Relaxed structures: K3Ag3Os3ICl17

A second I atom was put on Cl sites at different distances from the first, in I-doped KAgOsCl6. All runs used one cell of 27 atoms, in which the atoms and the lattice relaxed.

K3Ag3Os3ICl17 (P1), spin-polarized, relaxed in PBEsol:
27
Lattice="6.4431 0.0118 6.4214 -3.4596 5.8002 6.6778 -3.5121 -5.8681 6.7135" pbc="T T T"
K -0.017 -0.005 0.053
Cl -0.962 -2.218 4.6
Cl -1.406 1.992 4.675
I 2.314 0.13 4.763
K -0.515 -0.053 6.859
Cl 0.806 -2.3 8.496
Cl 3.956 0.254 8.483
Cl 1.158 2.033 8.515
Cl -2.556 3.382 8.534
Cl -2.138 -3.809 8.605
Cl -2.991 0.1 8.561
Os 3.099 1.947 9.811
Os -0.208 -3.886 9.895
Ag 3.054 -1.854 9.884
Os -3.629 1.865 9.934
Ag -0.264 3.797 9.871
Ag -3.57 -1.98 10.113
Cl -1.645 1.763 11.121
Cl 2.129 3.577 11.135
Cl 1.718 -3.768 11.185
Cl -1.173 -2.183 11.168
Cl 2.197 0.287 11.174
Cl -4.58 0.263 11.312
K -0.303 -0.045 13.259
Cl 0.862 2.099 15.129
Cl 0.587 -2.33 15.177
Cl -2.796 0.213 15.255

K3Ag3Os3I2Cl16 (P1), close pair, spin-polarized, relaxed in PBEsol:
27
Lattice="6.0383 0.0013 6.2014 -3.73 5.9468 6.9417 -3.7299 -5.9437 6.9452" pbc="T T T"
Cl -1.064 -2.276 4.646
I 2.111 0.16 4.719
Cl -1.404 2.183 4.829
K -1.031 -0.057 6.874
Cl 3.543 0.361 8.469
Cl 0.196 -2.233 8.659
Cl 0.609 1.873 8.74
Cl -3.445 0.204 8.799
Cl -3.042 3.477 8.784
Cl -2.709 -3.782 8.871
Ag 2.559 -1.843 9.707
Os 2.637 1.963 9.868
Os -0.711 -3.911 10.047
Ag -0.71 3.922 10.039
Os -4.059 1.962 10.218
Ag -3.979 -1.842 10.382
Cl 1.287 -3.782 11.223
Cl 2.022 0.205 11.288
Cl -2.029 1.872 11.344
Cl 1.621 3.48 11.3
Cl -1.62 -2.238 11.439
Cl -4.964 0.363 11.618
K 2.306 5.92 13.145
K -0.39 -0.055 13.214
Cl -0.018 2.185 15.258
Cl -0.355 -2.274 15.443
I -3.532 0.167 15.367

K3Ag3Os3I2Cl16 (P1), close pair, spin-polarized, relaxed in r2SCAN:
27
Lattice="6.141 0.0014 6.2017 -3.7481 6.0804 6.898 -3.7469 -6.075 6.9002" pbc="T T T"
Cl -1.095 -2.292 4.607
I 2.139 0.14 4.734
Cl -1.385 2.258 4.864
K -1.029 -0.056 6.897
K -3.747 6.021 6.898
Cl 3.714 0.495 8.396
Cl 0.229 -2.329 8.579
Cl 0.718 1.92 8.681
Cl -3.071 3.471 8.663
Cl -2.656 -3.903 8.798
Cl -3.525 0.194 8.762
Ag 2.616 -1.835 9.566
Os 2.768 2.029 9.845
Os -0.677 -4.042 10.003
Ag -0.675 3.984 9.997
Os -4.122 2.031 10.153
Ag -3.969 -1.833 10.431
Cl 1.301 -3.901 11.207
Cl 2.174 0.192 11.238
Cl -2.074 1.923 11.321
Cl 1.718 3.469 11.337
Cl -1.587 -2.334 11.429
Cl -5.07 0.497 11.601
K -0.324 -0.054 13.1
Cl 0.032 2.262 15.132
I -3.491 0.15 15.266
Cl -0.262 -2.287 15.393

K3Ag3Os3I2Cl16 (P1), middle pair, spin-polarized, relaxed in PBEsol:
27
Lattice="6.5905 0.1441 6.4317 -3.3781 5.9249 6.6465 -3.4822 -5.8073 6.491" pbc="T T T"
K 0.022 0.013 0.127
I -0.925 -2.075 4.647
Cl -1.421 1.853 4.628
I 2.311 0.171 4.733
K -0.291 0.407 7.298
Cl -3.072 0.124 8.244
Cl 3.993 0.517 8.329
Cl -2.426 3.387 8.276
Cl -1.965 -3.649 8.358
Cl 1.006 -2.176 8.362
Cl 1.417 2.607 8.367
Os -0.089 -3.774 9.712
Os -3.537 1.91 9.698
Os 3.268 2.205 9.742
Ag 3.163 -1.659 9.826
Ag -0.203 3.938 9.912
Ag -3.441 -1.94 9.995
Cl -1.455 1.678 10.739
Cl 2.148 0.548 10.929
Cl -1.07 -2.07 10.997
Cl 1.791 -3.668 11.063
Cl -4.432 0.315 11.118
Cl 2.387 3.816 11.14
K -0.127 0.159 13.121
Cl 0.958 -2.042 15.006
Cl 1.068 2.348 14.976
Cl -2.585 0.461 15.057

K3Ag3Os3I2Cl16 (P1), far pair, spin-polarized, relaxed in PBEsol:
27
Lattice="6.5686 -0.0874 6.5657 -3.3704 5.6585 6.578 -3.4958 -6.0605 6.8717" pbc="T T T"
Cl -1.403 2.157 4.645
Cl -1.011 -2.311 4.681
I 2.448 0.07 4.955
K -0.594 0.118 6.677
I 0.978 -2.493 8.386
Cl -2.435 3.111 8.559
Cl -2.775 -0.191 8.699
Cl 4.222 0.14 8.663
Cl 1.291 1.717 8.656
Cl -2.102 -4.231 8.889
Os 3.242 1.811 9.923
Ag -0.186 3.565 9.903
Ag 3.217 -2.036 10.013
Os -3.499 1.605 9.991
Os -0.113 -4.197 10.108
Ag -3.485 -2.245 10.113
Cl -1.556 1.588 11.243
Cl 2.172 3.4 11.213
Cl -1.08 -2.453 11.32
Cl 1.834 -4.03 11.367
Cl -4.451 0.023 11.386
Cl 2.467 0.135 11.351
K -0.198 -0.329 13.357
Cl 1.152 1.654 15.275
Cl 0.643 -2.631 15.406
Cl -2.647 -0.307 15.43
K -0.296 -0.492 20.004

K3Ag3Os3I2Cl16 (P1), far pair, spin-polarized, relaxed in r2SCAN:
27
Lattice="6.6744 -0.0347 6.5615 -3.3567 5.738 6.5522 -3.5908 -6.2231 6.8553" pbc="T T T"
Cl -1.065 -2.387 4.671
Cl -1.398 2.264 4.656
I 2.501 0.062 4.938
K -3.299 5.688 6.599
K -0.616 0.138 6.664
I 1.01 -2.528 8.385
Cl -2.472 3.043 8.436
Cl -2.871 -0.278 8.638
Cl 1.349 1.786 8.641
Cl 4.319 0.237 8.673
Cl -2.061 -4.314 8.806
Ag -0.209 3.614 9.828
Os -3.557 1.562 9.935
Os 3.334 1.919 9.925
Os -0.099 -4.311 10.09
Ag -3.553 -2.331 10.081
Ag 3.228 -2.005 10.059
Cl -1.607 1.534 11.186
Cl 2.264 3.508 11.227
Cl 1.838 -4.167 11.39
Cl -1.093 -2.61 11.363
Cl -4.534 0.022 11.391
Cl 2.584 0.246 11.427
K -0.106 -0.367 13.271
Cl 1.206 1.675 15.195
Cl 0.596 -2.695 15.322
Cl -2.596 -0.322 15.354

KAgOsCl6 (P1), spin-polarized, relaxed in PBEsol:
27
Lattice="6.6338 0.0005 6.5717 -3.3213 5.7544 6.5761 -3.3218 -5.7541 6.5775" pbc="T T T"
K 0 -0.001 0.003
Cl -1.01 -2.216 4.606
Cl 2.418 0.236 4.608
Cl -1.413 1.982 4.611
K -0.003 -0.001 6.578
Cl -1.911 -3.768 8.541
Cl 1.008 -2.22 8.541
Cl -2.429 0.232 8.541
Cl 4.209 0.233 8.539
Cl 1.408 1.988 8.537
Cl -2.308 3.534 8.541
Os -0.005 -3.836 9.864
Ag -3.323 -1.917 9.87
Ag 3.313 -1.916 9.862
Os -3.323 1.918 9.862
Os 3.314 1.918 9.86
Ag -0.005 3.838 9.866
Cl 1.902 -3.77 11.186
Cl -1.015 -2.216 11.184
Cl -4.225 0.237 11.182
Cl 2.414 0.236 11.181
Cl -1.417 1.981 11.185
Cl 2.305 3.538 11.181
K -0.006 -0.001 13.153
Cl 1.006 -2.22 15.116
Cl -2.43 0.233 15.12
Cl 1.405 1.99 15.11
